Relaxed structures: BaTa2O6

Films of BaTa2O6 with (11-20) faces were cut to different thicknesses. Each has the bulk's composition, and bare surfaces. Indices refer to the conventional cell of the ordered crystal (P-31m). The in-plane lattice was held at the bulk's, and all atoms relaxed.

The (11-20) surface of BaTa2O6 (P-31m), 5.3 Å film, relaxed in r2SCAN (VASP):
18
Lattice="5.6753 0 0 0 9.2854 0 0 0 17.7638" pbc="T T F"
O 1.166 2.629 6.703
O 1.166 6.657 6.703
O 2.969 0 6.921
Ba 5.215 4.643 6.904
Ta 2.102 1.53 7.779
Ta 2.102 7.755 7.779
O 3.764 2.557 8.075
O 3.764 6.728 8.075
O 0.943 0 8.371
O 4.732 4.643 9.393
O 1.911 2.085 9.689
O 1.911 7.2 9.689
Ta 3.573 3.112 9.985
Ta 3.573 6.173 9.985
O 2.706 4.643 10.843
Ba 0.46 0 10.86
O 4.509 2.014 11.06
O 4.509 7.271 11.06

The (11-20) surface of BaTa2O6 (P-31m), 5.3 Å film, relaxed in PBEsol (VASP):
18
Lattice="5.6258 0 0 0 9.2489 0 0 0 17.7638" pbc="T T F"
O 1.139 2.626 6.709
O 1.139 6.623 6.709
O 2.946 0 6.914
Ba 5.176 4.624 6.935
Ta 2.083 1.524 7.78
Ta 2.083 7.725 7.78
O 3.738 2.557 8.073
O 3.738 6.692 8.073
O 0.919 0 8.371
O 4.706 4.624 9.393
O 1.888 2.068 9.691
O 1.888 7.181 9.691
Ta 3.543 3.1 9.983
Ta 3.543 6.149 9.983
Ba 0.45 0 10.829
O 2.68 4.624 10.85
O 4.486 1.999 11.054
O 4.486 7.25 11.054

The (11-20) surface of BaTa2O6 (P-31m), 8.0 Å film, relaxed in r2SCAN (VASP):
27
Lattice="5.6753 0 0 0 9.2854 0 0 0 20.4337" pbc="T T F"
O 1.386 2.699 6.498
O 1.386 6.587 6.498
O 3.32 0 7.007
Ta 2.2 1.531 7.576
Ta 2.2 7.754 7.576
O 0.955 0 7.771
Ba 5.608 4.643 7.796
O 3.636 2.672 8.424
O 3.636 6.613 8.424
O 1.453 1.979 9.365
O 1.453 7.306 9.365
O 1.604 4.643 10.008
Ba 0 0 10.217
Ta 2.838 3.076 10.217
Ta 2.838 6.209 10.217
O 4.071 4.643 10.426
O 4.222 1.979 11.069
O 4.222 7.306 11.069
O 2.04 2.672 12.01
O 2.04 6.613 12.01
Ba 0.068 4.643 12.638
O 4.72 0 12.663
Ta 3.475 1.531 12.858
Ta 3.475 7.754 12.858
O 2.355 0 13.426
O 4.289 2.699 13.936
O 4.289 6.587 13.936

The (11-20) surface of BaTa2O6 (P-31m), 8.0 Å film, relaxed in PBEsol (VASP):
27
Lattice="5.6258 0 0 0 9.2489 0 0 0 20.4337" pbc="T T F"
O 1.32 2.699 6.524
O 1.32 6.55 6.524
O 3.258 0 6.98
Ta 2.159 1.527 7.586
Ta 2.159 7.722 7.586
O 0.911 0 7.798
Ba 5.559 4.624 7.828
O 3.596 2.668 8.417
O 3.596 6.581 8.417
O 1.423 1.967 9.38
O 1.423 7.282 9.38
O 1.572 4.624 10.028
Ba 0 0 10.217
Ta 2.813 3.063 10.217
Ta 2.813 6.186 10.217
O 4.053 4.624 10.406
O 4.203 1.967 11.054
O 4.203 7.282 11.054
O 2.03 2.668 12.017
O 2.03 6.581 12.017
O 4.715 0 12.635
Ba 0.067 4.624 12.606
Ta 3.467 1.527 12.848
Ta 3.467 7.722 12.848
O 2.367 0 13.454
O 4.305 2.699 13.909
O 4.305 6.55 13.909
